Computed properties of NiPtPdAu (Cm)

NiPtPdAu was modelled from Pt2PdAu (Pmm2; itself made from PtAu by substitution) by replacing 50% of the Pt by Ni in an ordered pattern.

Method
Structure relaxed by PBE in the program VASP. Relaxed separately: the machine-learned potential MACE-MPA-0.

Computing times, on virtual CPUs of a shared server
Method | k-points | One run
PBE (VASP) | 8×8×8 | 2.3 min on 12 CPUs
MACE-MPA-0 | n/a | under 1 s on 1 CPU
One run is the wall time to compute the 8-atom cell from scratch, at fixed geometry with those k-points, plus any analysis of its bands, orbitals and charges, which differs between methods.

The density of states is a broadened average over interpolated bands, and can be 20% or more from the value at the Fermi level itself. Bulk NiPtPdAu was computed with parallel spins. At its relaxed geometry under PBE, one antiparallel start ends about 35 meV per magnetic atom higher, and no other order was tried. A review of the runs doubts the density of states, as the average over energy may be far from the value at the Fermi level itself, and can even change the other way.

Structure
The crystal is monoclinic (Cm). Its primitive cell in extended XYZ format, in Å:
8
Lattice="-2.7473 4.5888 -0.0283 -2.7473 -4.5888 -0.0283 -2.6979 0 4.7703" pbc="T T T"
Pd -2.804 -2.349 0.002
Pd -2.804 2.349 0.002
Ni -4.013 0 3.999
Ni -5.465 0 1.454
Pt -6.757 0 3.902
Pt -2.631 0 1.51
Au -4.164 2.19 2.393
Au -4.164 -2.19 2.393

Properties
Property | PBE | MACE-MPA-0
Formation energy (eV/atom) | 0.056 | 0.054
Spin moment per atom (μB) | 0.30 | n/a
Volume per atom (Å³) | 15.12 | 15.17
Bulk modulus (GPa) | n/a | 166
Density of states within 0.4 eV of E_F (states/eV per atom) | 1.28 | n/a

It has no band gap in PBE, and the states at the Fermi level are mainly Ni d, Pd d and Pt d.

Stability
At 0 K, MACE-MPA-0 finds a vibration that is very soft or unstable. In PBE it is unstable against its elements.